Tetragonal MoRuAu from first principles

This crystal was derived from TaRuAu (I4mm) by replacing Ta by Mo.

How was it computed?
The geometry is from r2SCAN (our DFT code, 500 eV cutoff) under symmetry constraints. Single-point runs followed with RPA@r2SCAN (VASP). Values from the hybrid HSE06 (our DFT code) and PBEsol (our DFT code) follow a separate relaxation.

Computing times, on virtual CPUs of a shared AMD EPYC server
Method | k-points | One run
r2SCAN (our DFT code) | 11×11×11 | 49 s on 1 CPU
r2SCAN (VASP) | 11×11×11 | not given
PBEsol (our DFT code) | 11×11×11 | 29 s on 1 CPU
OFR2 (VASP) | 11×11×11 | not given
LAK (VASP) | 11×11×11 | not given
HSE06 (our DFT code) | 9×9×9 | 89 s on 4 CPUs
HSE12s (our DFT code) | 9×9×9 | 43 s on 4 CPUs
RPA@r2SCAN (VASP) | n/a | not given
One run is the wall time to compute the 3-atom cell from scratch, at fixed geometry with those k-points, plus any analysis of its bands, orbitals and charges, which differs between methods. The RPA's time for a cell covers about twenty starts of its program, on the primitive cell and several k-meshes, which count as one run.

The RPA's numerical error is about 5 meV per atom in a crystal with a clear gap and 15 in one without, or at times three times that, so it doesn't resolve smaller differences. The Fermi velocity is from interpolated bands, which at times puts it 10 to 20% too low. HSE06 tends to make a metal's bands too wide and its moments too large, so a GGA is often nearer to measurement. The density of states is a broadened average over interpolated bands, and can be 20% or more from the value at the Fermi level itself.

Where are the atoms?
The crystal is tetragonal (I4mm). Its primitive cell in extended XYZ format, in Å:
3
Lattice="0 -3.2788 0 -3.2788 0 0 1.6394 -1.6394 -4.3796" pbc="T T T"
Ru -1.639 -1.639 -1.187
Mo 0 -3.279 -0.023
Au 0 -3.279 -2.794

What does the calculation predict?
Property | r2SCAN | HSE06 | PBEsol | RPA@r2SCAN
Formation energy (eV/atom) | 0.235 | 0.272 | 0.224 | 0.233
Volume per atom (Å³) | 15.69 | 15.50 | 15.37 | n/a
Density of states at E_F (states/eV per atom) | 0.85 | 0.71 | 0.90 | n/a
Highest phonon at Γ (cm⁻¹) | 220 | 235 | 202 | n/a
Mean Fermi velocity (10⁵ m/s) | 2.6 | 3.2 | 2.4 | n/a

It has no band gap in r2SCAN, and the states at the Fermi level are mainly Mo d and Ru d. It has none in HSE06 or HSE12s either.

What is known of its stability?
At 0 K, r2SCAN finds no imaginary vibration at the zone centre, though PBEsol finds it unstable against strain. In r2SCAN it is unstable against its elements.